Relaxed structures: Pb3CdS2Se2

Shear strain was applied to Pb3CdS2Se2 between [11-20] and [1-100]. The strain is the decrease of the right angle between them, in hundredths of a radian. Indices refer to the conventional cell of the ordered crystal (R3m). Only the atoms relaxed in the strained cells.

Pb3CdS2Se2 (R3m), relaxed in SG4 (VASP):
{"group": "R3m", "cell": {"a": 4.152, "c": 40.582}, "sites": [["Cd", "3a", 0, 0, 0.0033], ["Pb", "3a", 0, 0, 0.2537], ["Pb", "3a", 0, 0, 0.4968], ["Pb", "3a", 0, 0, 0.7466], ["S", "3a", 0, 0, 0.1214], ["S", "3a", 0, 0, 0.3705], ["Se", "3a", 0, 0, 0.6325], ["Se", "3a", 0, 0, 0.8751]]}

Pb3CdS2Se2 (R3m), +1.2% shear strain between [11-20] and [1-100], relaxed in HSE06 (our DFT code):
8
Lattice="-2.0791 3.6263 0 -4.2019 -0.0252 0 2.0937 -1.2004 13.7307" pbc="T T T"
Se -2.069 1.2 1.424
Pb -4.182 2.401 3.284
Se 0.005 -0.001 5.144
Pb -2.097 1.201 6.983
S -4.2 2.4 8.723
Pb 0.003 0.002 10.431
S -2.124 1.198 12.197
Cd -4.178 2.403 13.602

Pb3CdS2Se2 (R3m), +1.2% shear strain between [11-20] and [1-100], relaxed in PBEsol (our DFT code):
8
Lattice="-2.0576 3.5888 0 -4.1584 -0.025 0 2.072 -1.188 13.5636" pbc="T T T"
Se -2.052 1.188 1.388
Pb -4.138 2.376 3.24
Se 0.005 0 5.08
Pb -2.076 1.188 6.907
S -4.152 2.376 8.622
Pb -0.003 0 10.311
S -2.093 1.187 12.057
Cd -4.138 2.377 13.43

Pb3CdS2Se2 (R3m), +1.2% shear strain between [11-20] and [1-100], relaxed in r2SCAN (our DFT code):
8
Lattice="-2.0794 3.6269 0 -4.2025 -0.0252 0 2.094 -1.2006 13.7576" pbc="T T T"
Se -2.071 1.2 1.421
Pb -4.183 2.401 3.289
Se 0.005 0 5.154
Pb -2.098 1.201 6.999
S -4.198 2.4 8.741
Pb 0 0.001 10.454
S -2.12 1.199 12.222
Cd -4.181 2.402 13.629

Pb3CdS2Se2 (R3m), +1.2% shear strain between [11-20] and [1-100], relaxed in SG4 (VASP):
8
Lattice="-2.0547 3.5837 0 -4.1525 -0.0249 0 2.0691 -1.1863 13.5271" pbc="T T T"
Se -2.052 1.186 1.385
Pb -4.133 2.372 3.233
Se 0.004 0 5.067
Pb -2.072 1.187 6.892
S -4.145 2.372 8.599
Pb -0.003 0.001 10.284
S -2.087 1.186 12.02
Cd -4.134 2.373 13.392

Pb3CdS2Se2 (R3m), +2.4% shear strain between [11-20] and [1-100], relaxed in HSE06 (our DFT code):
8
Lattice="-2.0573 3.6137 0 -4.2019 -0.0504 0 2.0864 -1.1878 13.7307" pbc="T T T"
Se -2.038 1.186 1.421
Pb -4.16 2.377 3.289
Se 0.007 -0.004 5.14
Pb -2.092 1.19 6.988
S -4.203 2.369 8.716
Pb 0.009 0.009 10.435
S -2.154 1.178 12.187
Cd -4.147 2.385 13.612

Pb3CdS2Se2 (R3m), +2.4% shear strain between [11-20] and [1-100], relaxed in PBEsol (our DFT code):
8
Lattice="-2.036 3.5763 0 -4.1584 -0.0499 0 2.0648 -1.1755 13.5636" pbc="T T T"
Se -2.026 1.176 1.388
Pb -4.118 2.351 3.241
Se 0.009 -0.001 5.08
Pb -2.072 1.175 6.908
S -4.146 2.35 8.621
Pb -0.006 0.002 10.312
S -2.106 1.173 12.054
Cd -4.117 2.353 13.432

Pb3CdS2Se2 (R3m), +2.4% shear strain between [11-20] and [1-100], relaxed in r2SCAN (our DFT code):
8
Lattice="-2.0576 3.6143 0 -4.2025 -0.0504 0 2.0867 -1.188 13.7576" pbc="T T T"
Se -2.042 1.188 1.42
Pb -4.163 2.376 3.292
Se 0.009 -0.002 5.152
Pb -2.094 1.189 7.001
S -4.196 2.373 8.738
Pb 0.001 0.005 10.456
S -2.14 1.183 12.218
Cd -4.157 2.38 13.633

Pb3CdS2Se2 (R3m), +2.4% shear strain between [11-20] and [1-100], relaxed in SG4 (VASP):
8
Lattice="-2.0331 3.5712 0 -4.1525 -0.0498 0 2.0619 -1.1738 13.5271" pbc="T T T"
Se -2.025 1.175 1.386
Pb -4.112 2.348 3.233
Se 0.009 0 5.067
Pb -2.07 1.173 6.892
S -4.14 2.346 8.598
Pb -0.01 0 10.284
S -2.099 1.172 12.018
Cd -4.11 2.351 13.394

Pb3CdS2Se2 (R3m), +3.6% shear strain between [11-20] and [1-100], relaxed in HSE06 (our DFT code):
8
Lattice="-2.0354 3.6011 0 -4.2019 -0.0756 0 2.0791 -1.1752 13.7307" pbc="T T T"
Se -2.002 1.171 1.4
Pb -4.123 2.363 3.315
Se -0.002 -0.016 5.118
Pb -2.091 1.181 7.01
S -4.231 2.321 8.684
Pb 0.01 0.021 10.453
S -2.212 1.134 12.148
Cd -2.025 -1.202 13.66

Pb3CdS2Se2 (R3m), +3.6% shear strain between [11-20] and [1-100], relaxed in PBEsol (our DFT code):
8
Lattice="-2.0144 3.5639 0 -4.1584 -0.0749 0 2.0576 -1.163 13.5636" pbc="T T T"
Se -2 1.163 1.387
Pb -4.097 2.326 3.245
Se 0.012 -0.002 5.078
Pb -2.068 1.163 6.91
S -4.143 2.322 8.617
Pb -0.008 0.004 10.313
S -2.123 1.156 12.048
Cd -4.091 2.334 13.438

Pb3CdS2Se2 (R3m), +3.6% shear strain between [11-20] and [1-100], relaxed in r2SCAN (our DFT code):
8
Lattice="-2.0358 3.6017 0 -4.2025 -0.0756 0 2.0794 -1.1753 13.7576" pbc="T T T"
Se -2.015 1.173 1.414
Pb -4.139 2.353 3.302
Se 0.008 -0.007 5.145
Pb -2.089 1.178 7.008
S -4.201 2.34 8.726
Pb 0.007 0.014 10.463
S -2.169 1.159 12.202
Cd -2.081 -1.233 13.651
